Tetragonal BaSrBiF from first principles

BaSrBiF was modelled from BaCaAsF (P4/nmm) by replacing As by Bi, then replacing Ca by Sr.

The geometry is from r2SCAN (our DFT code, 500 eV cutoff) under symmetry constraints. Single-point runs followed with the hybrid HSE06 (VASP). Values from PBEsol (our DFT code) and the machine-learned potential PET-MAD-S 1.6 follow a separate relaxation.

Computing times, on virtual CPUs of a shared AMD EPYC server
Method | k-points | One run
r2SCAN (our DFT code) | 5×5×3 | 28 s on 1 CPU
r2SCAN (VASP) | 5×5×3 | not given
PBEsol (our DFT code) | 5×5×3 | 18 s on 1 CPU
r2SCAN+D3(BJ) (our DFT code) | 5×5×3 | 20 s on 1 CPU
SCAN+rVV10 (VASP) | 5×5×3 | not given
HSEsol (VASP) | 3×3×2 | not given
HSE06 (VASP) | 4×4×2 | not given
PET-MAD-S 1.6 | n/a | under 1 s on 1 CPU
One run is the wall time to compute the 8-atom cell from scratch, at fixed geometry with those k-points, plus any analysis of its bands, orbitals and charges, which differs between methods. Semilocal runs correct the energies, forces and stresses of HSE06 (VASP) for a coarse k-mesh, and a single run's time leaves them out.

Spin-orbit coupling is left out of the properties listed below, though the crystal holds Bi. The HSE06 k-mesh is coarse, which can put its gap about 0.1 eV off.

Tetragonal, P4/nmm (No. 129, origin choice 1), with a = 5.164 Å, c = 9.926 Å
F 2b (0, 0, 1/2)
Sr 2a (0, 0, 0)
Bi 2c (0, 1/2, 0.211)
Ba 2c (1/2, 0, 0.403)

Property | Method and value
Band gap (eV) | r2SCAN gives 1.10, HSE06 gives 1.29, PBEsol gives 0.73
Formation energy (eV/atom) | r2SCAN gives −2.149, PBEsol gives −1.921, PET-MAD-S 1.6 gives −2.187
Volume per atom (Å³) | r2SCAN gives 33.08, PBEsol gives 31.69, PET-MAD-S 1.6 gives 32.82
Bulk modulus (GPa) | PBEsol gives 29, PET-MAD-S 1.6 gives 29
Harmonic-mean hole mass (m_e) | r2SCAN gives 0.69, HSE06 gives 0.63, PBEsol gives 0.56
Shear modulus (GPa) | PBEsol gives 12, PET-MAD-S 1.6 gives 13
Debye temperature from elasticity (K) | PBEsol gives 153, PET-MAD-S 1.6 gives 159
Highest TO phonon at Γ (cm⁻¹) | r2SCAN gives 203, PBEsol gives 199, PET-MAD-S 1.6 gives 207

In r2SCAN the gap is nearly direct; the valence edge is mainly Bi p.

At 0 K, r2SCAN finds no imaginary vibration at the zone centre.